Relaxed structures: PbCdSe2

Films of PbCdSe2 with (11-20) faces were cut to different thicknesses. Each has the bulk's composition, and bare surfaces. Indices refer to the conventional cell of the ordered crystal (R-3m). The in-plane lattice was held at the bulk's, and all atoms relaxed.

The (11-20) surface of PbCdSe2 (R-3m), 4.2 Å film, relaxed in PBEsol (GPAW):
8
Lattice="7.1539 0.0006 0 -2.4052 6.7692 0 0 0 15.0777" pbc="T T F"
Pb 3.577 0 6.546
Se 1.093 2.027 6.474
Se 3.655 4.743 6.474
Cd -1.203 3.385 7.384
Cd 0 0 7.694
Pb 2.374 3.385 8.532
Se 4.858 1.358 8.603
Se -0.109 5.411 8.603

The (11-20) surface of PbCdSe2 (R-3m), 6.2 Å film, relaxed in PBEsol (GPAW):
12
Lattice="7.1539 0.0006 0 -2.4052 6.7692 0 0 0 17.1555" pbc="T T F"
Pb 3.577 0 6.449
Se 0.78 1.754 6.534
Se 3.969 5.016 6.534
Cd -1.203 3.385 6.798
Cd 0 0 8.578
Se 4.684 1.464 8.578
Pb 2.374 3.385 8.578
Se 0.064 5.306 8.578
Cd -1.203 3.385 10.358
Se 0.78 1.754 10.621
Se 3.969 5.016 10.621
Pb 3.577 0 10.707

The (11-20) surface of PbCdSe2 (R-3m), 8.3 Å film, relaxed in PBEsol (GPAW):
16
Lattice="7.1539 0.0006 0 -2.4052 6.7692 0 0 0 19.2332" pbc="T T F"
Se 1.03 1.975 6.168
Se 3.719 4.795 6.168
Pb 3.577 0 6.365
Cd -1.203 3.385 6.963
Cd 0 0 7.516
Pb 2.374 3.385 8.269
Se 4.879 1.432 8.381
Se -0.13 5.338 8.381
Se 1.072 1.953 10.852
Se 3.676 4.817 10.852
Pb 3.577 0 10.964
Cd -1.203 3.385 11.717
Cd 0 0 12.271
Pb 2.374 3.385 12.869
Se 4.921 1.411 13.065
Se -0.173 5.359 13.065
